Relaxed structures: InGa2PAs2

In InGa2PAs2, one P atom in 8 (site 2 of 2) was replaced by C, Si or Se. All runs used one cell of 48 atoms, in which the atoms and the lattice relaxed.

InGa2PAs2 (P3m1), relaxed in r2SCAN:
{"group": "P3m1", "cell": {"a": 4.043, "c": 20.13}, "sites": [["As", "1b", "1/3", "2/3", 0.4567], ["As", "1c", "2/3", "1/3", 0.2745], ["As", "1c", "2/3", "1/3", 0.64], ["As", "1c", "2/3", "1/3", 0.9578], ["Ga", "1b", "1/3", "2/3", 0.6808], ["Ga", "1b", "1/3", "2/3", 0.9986], ["Ga", "1c", "2/3", "1/3", 0.1529], ["Ga", "1c", "2/3", "1/3", 0.8354], ["In", "1b", "1/3", "2/3", 0.3267], ["In", "1c", "2/3", "1/3", 0.5091], ["P", "1b", "1/3", "2/3", 0.1167], ["P", "1b", "1/3", "2/3", 0.7989]]}

InGa2PAs2 (P3m1), relaxed in PBEsol:
{"group": "P3m1", "cell": {"a": 4.033, "c": 20.07}, "sites": [["As", "1b", "1/3", "2/3", 0.4567], ["As", "1c", "2/3", "1/3", 0.2741], ["As", "1c", "2/3", "1/3", 0.6404], ["As", "1c", "2/3", "1/3", 0.9578], ["Ga", "1b", "1/3", "2/3", 0.6813], ["Ga", "1b", "1/3", "2/3", 0.9984], ["Ga", "1c", "2/3", "1/3", 0.1518], ["Ga", "1c", "2/3", "1/3", 0.8351], ["In", "1b", "1/3", "2/3", 0.3267], ["In", "1c", "2/3", "1/3", 0.5097], ["P", "1b", "1/3", "2/3", 0.1167], ["P", "1b", "1/3", "2/3", 0.7994]]}

C substituting for P (site 2 of 2) in InGa2PAs2 (P3m1), 1 in 8, spin-polarized, relaxed in r2SCAN:
{"group": "P3m1", "cell": {"a": 8.006, "c": 20.099}, "sites": [["As", "1a", 0, 0, 0.4557], ["As", "1c", "2/3", "1/3", 0.2732], ["As", "1c", "2/3", "1/3", 0.6406], ["As", "1c", "2/3", "1/3", 0.9545], ["As", "3d", 0.003, 0.5015, 0.4581], ["As", "3d", 0.1633, 0.3266, 0.6441], ["As", "3d", 0.1643, 0.3286, 0.9541], ["As", "3d", 0.1677, 0.3354, 0.2733], ["C", "1a", 0, 0, 0.799], ["Ga", "1a", 0, 0, 0.6985], ["Ga", "1a", 0, 0, 0.999], ["Ga", "1c", "2/3", "1/3", 0.1499], ["Ga", "1c", "2/3", "1/3", 0.8312], ["Ga", "3d", 0.0003, 0.5001, 0.6834], ["Ga", "3d", 0.0008, 0.5004, 0.9943], ["Ga", "3d", 0.1454, 0.2908, 0.8304], ["Ga", "3d", 0.1674, 0.3347, 0.1507], ["In", "1a", 0, 0, 0.3261], ["In", "1c", "2/3", "1/3", 0.5116], ["In", "3d", 0.1646, 0.3291, 0.5145], ["In", "3d", 0.5002, 0.0003, 0.3287], ["P", "1a", 0, 0, 0.1169], ["P", "3d", 0.0005, 0.5002, 0.1138], ["P", "3d", 0.0014, 0.5007, 0.7999]]}

C substituting for P (site 2 of 2) in InGa2PAs2 (P3m1), 1 in 8, spin-polarized, relaxed in PBEsol:
{"group": "P3m1", "cell": {"a": 7.98, "c": 20.04}, "sites": [["As", "1a", 0, 0, 0.4552], ["As", "1c", "2/3", "1/3", 0.273], ["As", "1c", "2/3", "1/3", 0.6409], ["As", "1c", "2/3", "1/3", 0.9542], ["As", "3d", 0.0033, 0.5017, 0.4583], ["As", "3d", 0.163, 0.326, 0.6444], ["As", "3d", 0.1642, 0.3284, 0.9539], ["As", "3d", 0.1681, 0.3362, 0.2731], ["C", "1a", 0, 0, 0.7991], ["Ga", "1a", 0, 0, 0.6987], ["Ga", "1a", 0, 0, 0.9992], ["Ga", "1c", "2/3", "1/3", 0.1495], ["Ga", "1c", "2/3", "1/3", 0.8307], ["Ga", "3d", 0.0005, 0.5002, 0.6836], ["Ga", "3d", 0.0008, 0.5004, 0.9941], ["Ga", "3d", 0.1452, 0.2904, 0.8301], ["Ga", "3d", 0.1675, 0.335, 0.1504], ["In", "1a", 0, 0, 0.3257], ["In", "1c", "2/3", "1/3", 0.5119], ["In", "3d", 0.1642, 0.3283, 0.5149], ["In", "3d", 0.5003, 0.0006, 0.329], ["P", "1a", 0, 0, 0.1172], ["P", "3d", 0.0005, 0.5002, 0.1136], ["P", "3d", 0.0025, 0.5012, 0.8003]]}

Si substituting for P (site 2 of 2) in InGa2PAs2 (P3m1), 1 in 8, relaxed in r2SCAN:
{"group": "P3m1", "cell": {"a": 8.073, "c": 20.219}, "sites": [["As", "1a", 0, 0, 0.4571], ["As", "1c", "2/3", "1/3", 0.2739], ["As", "1c", "2/3", "1/3", 0.6412], ["As", "1c", "2/3", "1/3", 0.9574], ["As", "3d", 0.1662, 0.3324, 0.274], ["As", "3d", 0.1669, 0.3337, 0.6392], ["As", "3d", 0.1678, 0.3355, 0.9576], ["As", "3d", 0.5008, 0.0015, 0.4557], ["Ga", "1a", 0, 0, 0.6815], ["Ga", "1a", 0, 0, 0.9975], ["Ga", "1c", "2/3", "1/3", 0.1523], ["Ga", "1c", "2/3", "1/3", 0.8344], ["Ga", "3d", 0.0002, 0.5001, 0.9987], ["Ga", "3d", 0.0019, 0.5009, 0.682], ["Ga", "3d", 0.1653, 0.3306, 0.835], ["Ga", "3d", 0.1664, 0.3328, 0.1521], ["In", "1a", 0, 0, 0.3281], ["In", "1c", "2/3", "1/3", 0.5113], ["In", "3d", 0, 0.5, 0.3267], ["In", "3d", 0.1679, 0.3358, 0.5099], ["P", "1a", 0, 0, 0.116], ["P", "3d", 0.0024, 0.5012, 0.7996], ["P", "3d", 0.5002, 0.0004, 0.1168], ["Si", "1a", 0, 0, 0.7987]]}

Si substituting for P (site 2 of 2) in InGa2PAs2 (P3m1), 1 in 8, relaxed in PBEsol:
{"group": "P3m1", "cell": {"a": 8.049, "c": 20.156}, "sites": [["As", "1a", 0, 0, 0.4575], ["As", "1c", "2/3", "1/3", 0.2738], ["As", "1c", "2/3", "1/3", 0.6415], ["As", "1c", "2/3", "1/3", 0.9573], ["As", "3d", 0.166, 0.3321, 0.274], ["As", "3d", 0.1668, 0.3336, 0.6393], ["As", "3d", 0.1678, 0.3357, 0.9575], ["As", "3d", 0.5009, 0.0019, 0.4557], ["Ga", "1a", 0, 0, 0.6815], ["Ga", "1a", 0, 0, 0.9973], ["Ga", "1c", "2/3", "1/3", 0.1521], ["Ga", "1c", "2/3", "1/3", 0.8342], ["Ga", "3d", 0.0002, 0.5001, 0.9988], ["Ga", "3d", 0.002, 0.501, 0.6821], ["Ga", "3d", 0.1654, 0.3309, 0.8347], ["Ga", "3d", 0.1663, 0.3327, 0.1518], ["In", "1a", 0, 0, 0.3286], ["In", "1c", "2/3", "1/3", 0.5117], ["In", "3d", 0.0001, 0.5001, 0.3268], ["In", "3d", 0.1681, 0.3363, 0.5101], ["P", "1a", 0, 0, 0.1159], ["P", "3d", 0.0025, 0.5013, 0.7998], ["P", "3d", 0.5002, 0.0004, 0.1169], ["Si", "1a", 0, 0, 0.799]]}

Se substituting for P (site 2 of 2) in InGa2PAs2 (P3m1), 1 in 8, relaxed in r2SCAN:
{"group": "P3m1", "cell": {"a": 8.15, "c": 20.082}, "sites": [["As", "1a", 0, 0, 0.457], ["As", "1c", "2/3", "1/3", 0.2748], ["As", "1c", "2/3", "1/3", 0.6407], ["As", "1c", "2/3", "1/3", 0.959], ["As", "3d", 0.1665, 0.3329, 0.2746], ["As", "3d", 0.1676, 0.3351, 0.9591], ["As", "3d", 0.1678, 0.3356, 0.6397], ["As", "3d", 0.5004, 0.0008, 0.4566], ["Ga", "1a", 0, 0, 0.6738], ["Ga", "1a", 0, 0, 0.9978], ["Ga", "1c", "2/3", "1/3", 0.1525], ["Ga", "1c", "2/3", "1/3", 0.8365], ["Ga", "3d", 0.1665, 0.333, 0.1521], ["Ga", "3d", 0.1787, 0.3575, 0.8378], ["Ga", "3d", 0.5001, 0.0002, 0.6801], ["Ga", "3d", 0.5006, 0.0011, 0.9996], ["In", "1a", 0, 0, 0.326], ["In", "1c", "2/3", "1/3", 0.5087], ["In", "3d", 0.0001, 0.5, 0.3256], ["In", "3d", 0.167, 0.3341, 0.5076], ["P", "1a", 0, 0, 0.1165], ["P", "3d", 0.5001, 0.0002, 0.1178], ["P", "3d", 0.5003, 0.0006, 0.7988], ["Se", "1a", 0, 0, 0.8]]}

Se substituting for P (site 2 of 2) in InGa2PAs2 (P3m1), 1 in 8, relaxed in PBEsol:
{"group": "P3m1", "cell": {"a": 8.127, "c": 20.014}, "sites": [["As", "1a", 0, 0, 0.4571], ["As", "1c", "2/3", "1/3", 0.2748], ["As", "1c", "2/3", "1/3", 0.6406], ["As", "1c", "2/3", "1/3", 0.9591], ["As", "3d", 0.1664, 0.3328, 0.2746], ["As", "3d", 0.1675, 0.3351, 0.9593], ["As", "3d", 0.168, 0.3359, 0.6398], ["As", "3d", 0.5004, 0.0008, 0.4565], ["Ga", "1a", 0, 0, 0.6738], ["Ga", "1a", 0, 0, 0.9978], ["Ga", "1c", "2/3", "1/3", 0.1522], ["Ga", "1c", "2/3", "1/3", 0.8363], ["Ga", "3d", 0.1665, 0.3329, 0.1519], ["Ga", "3d", 0.1786, 0.3572, 0.8376], ["Ga", "3d", 0.5001, 0.0002, 0.68], ["Ga", "3d", 0.5006, 0.0012, 0.9996], ["In", "1a", 0, 0, 0.3263], ["In", "1c", "2/3", "1/3", 0.5087], ["In", "3d", 0.0002, 0.5001, 0.3257], ["In", "3d", 0.1671, 0.3342, 0.5078], ["P", "1a", 0, 0, 0.1167], ["P", "3d", 0.5001, 0.0002, 0.118], ["P", "3d", 0.5006, 0.0012, 0.7988], ["Se", "1a", 0, 0, 0.8003]]}
